Relaxed structures: Mg2GaAl3O8

One point defect at a time was put into Mg2GaAl3O8: Al-on-Mg antisite; Ga-on-Mg antisite; Al vacancy. The perfect cell has 28 atoms. Its lattice was held, and the atoms relaxed.

A neutral Al-on-Mg antisite in Mg2GaAl3O8 (R-3m), 28-atom cell, relaxed in r2SCAN:
28
Lattice="-5.7419 0 0 -2.871 -4.9726 0 0 3.3151 9.4814" pbc="T T T"
Ga -5.742 0 0.012
Mg -2.871 -1.658 0.611
O -2.871 -3.488 1.314
O -5.742 -3.315 1.326
O -4.456 -0.742 1.314
O -1.285 -0.742 1.314
Al -7.161 -4.134 2.348
Al -4.323 -4.134 2.348
Al -5.742 -1.677 2.348
O -7.067 -2.55 3.363
O -4.417 -2.55 3.363
O -2.871 0.128 3.363
O -5.742 0 3.543
Mg -2.871 -1.658 4.118
Ga -5.742 -3.315 4.665
Al -5.742 0 5.39
O -5.742 -1.666 6.085
O -2.871 -1.658 6.106
O -4.299 0.833 6.085
O -1.443 0.833 6.085
Al -7.195 -2.476 7.122
Al -4.289 -2.476 7.122
Al -2.871 -0.02 7.122
O -2.871 1.658 8.063
O -7.325 -0.914 8.207
O -4.159 -0.914 8.207
O -5.742 1.827 8.207
Mg -5.742 0 8.85

A neutral Al-on-Mg antisite in Mg2GaAl3O8 (R-3m), 28-atom cell, relaxed in PBEsol:
28
Lattice="-5.7567 0 0 -2.8783 -4.9854 0 0 3.3236 9.507" pbc="T T T"
Ga -5.757 0 0.016
Mg -2.878 -1.662 0.605
O -2.878 -3.492 1.327
O -5.757 -3.324 1.344
O -4.463 -0.747 1.327
O -1.294 -0.747 1.327
Al -7.181 -4.146 2.364
Al -4.333 -4.146 2.364
Al -5.757 -1.679 2.364
O -7.079 -2.56 3.397
O -4.435 -2.56 3.397
O -2.878 0.135 3.397
O -5.757 0 3.544
Mg -2.878 -1.662 4.135
Ga -5.757 -3.324 4.69
Al -5.757 0 5.394
O -5.757 -1.694 6.066
O -2.878 -1.662 6.121
O -4.29 0.847 6.066
O -1.467 0.847 6.066
Al -7.215 -2.481 7.138
Al -4.298 -2.481 7.138
Al -2.878 -0.023 7.138
O -2.878 1.662 8.075
O -7.337 -0.913 8.219
O -4.176 -0.913 8.219
O -5.757 1.825 8.219
Mg -5.757 0 8.887

A neutral Ga-on-Mg antisite in Mg2GaAl3O8 (R-3m), 28-atom cell, spin-polarized, relaxed in r2SCAN:
28
Lattice="-5.7419 0 0 -2.871 -4.9726 0 0 3.3151 9.4814" pbc="T T T"
Ga -5.742 0 0.011
Mg -2.871 -1.658 0.597
O -2.871 -3.469 1.282
O -4.44 -0.752 1.282
O -1.302 -0.752 1.282
O -5.742 -3.315 1.358
Al -7.17 -4.14 2.351
Al -4.314 -4.14 2.351
Al -5.742 -1.666 2.351
O -5.742 0 3.317
O -7.043 -2.564 3.431
O -4.441 -2.564 3.431
O -2.871 0.155 3.431
Mg -2.871 -1.658 4.165
Ga -5.742 -3.315 4.713
Ga -5.742 0 5.326
O -5.742 -1.829 6.054
O -2.871 -1.658 6.135
O -4.158 0.915 6.054
O -1.584 0.915 6.054
Al -2.871 -0.01 7.139
Al -4.315 2.491 7.139
Al -1.427 2.491 7.139
O -2.871 1.658 8.121
O -7.312 -0.907 8.2
O -4.171 -0.907 8.2
O -5.742 1.814 8.2
Mg -5.742 0 8.884

A neutral Ga-on-Mg antisite in Mg2GaAl3O8 (R-3m), 28-atom cell, spin-polarized, relaxed in PBEsol:
28
Lattice="-5.7567 0 0 -2.8783 -4.9854 0 0 3.3236 9.507" pbc="T T T"
Ga -5.757 0 0.012
Mg -2.878 -1.662 0.598
O -2.878 -3.479 1.294
O -4.452 -0.753 1.294
O -1.304 -0.753 1.294
O -5.757 -3.324 1.36
Al -7.187 -4.149 2.36
Al -4.326 -4.149 2.36
Al -5.757 -1.672 2.36
O -7.064 -2.569 3.437
O -4.45 -2.569 3.437
O -5.757 0 3.358
O -2.878 0.153 3.437
Mg -2.878 -1.662 4.175
Ga -5.757 -3.324 4.72
Ga -5.757 0 5.346
O -5.757 -1.825 6.061
O -2.878 -1.662 6.148
O -4.176 0.913 6.061
O -1.581 0.913 6.061
Al -2.878 -0.013 7.155
Al -4.329 2.499 7.155
Al -1.428 2.499 7.155
O -2.878 1.662 8.135
O -7.331 -0.909 8.221
O -4.183 -0.909 8.221
O -5.757 1.818 8.221
Mg -5.757 0 8.907

A neutral Al vacancy in Mg2GaAl3O8 (R-3m), 28-atom cell, spin-polarized, relaxed in r2SCAN:
{"group": "C2/m", "cell": {"a": 9.945, "b": 5.742, "c": 10.044, "beta": 109.27}, "sites": [["Al", "2d", 0, 0.5, 0.5], ["Al", "4e", 0.25, 0.25, 0], ["Al", "4f", 0.25, 0.25, 0.5], ["Ga", "4i", 0.2494, 0.5, 0.7505], ["Mg", "4i", 0.0601, 0.5, 0.1895], ["Mg", "4i", 0.0618, 0, 0.6819], ["O", "4i", 0.1326, 0.5, 0.395], ["O", "4i", 0.1427, 0.5, 0.8853], ["O", "4i", 0.1444, 0, 0.3849], ["O", "4i", 0.153, 0, 0.8862], ["O", "8j", 0.1279, 0.2744, 0.6114], ["O", "8j", 0.1447, 0.2417, 0.1221]]}

A neutral Al vacancy in Mg2GaAl3O8 (R-3m), 28-atom cell, spin-polarized, relaxed in PBEsol:
{"group": "C2/m", "cell": {"a": 9.971, "b": 5.757, "c": 10.071, "beta": 109.27}, "sites": [["Al", "2a", 0, 0, 0], ["Al", "4e", 0.25, 0.25, 0], ["Al", "4f", 0.25, 0.25, 0.5], ["Ga", "4i", 0.2499, 0.5, 0.7492], ["Mg", "4i", 0.0609, 0, 0.6895], ["Mg", "4i", 0.0621, 0.5, 0.1825], ["O", "4i", 0.1325, 0, 0.895], ["O", "4i", 0.1423, 0, 0.3851], ["O", "4i", 0.1442, 0.5, 0.885], ["O", "4i", 0.1533, 0.5, 0.3866], ["O", "8j", 0.128, 0.2258, 0.1113], ["O", "8j", 0.1446, 0.2589, 0.6216]]}
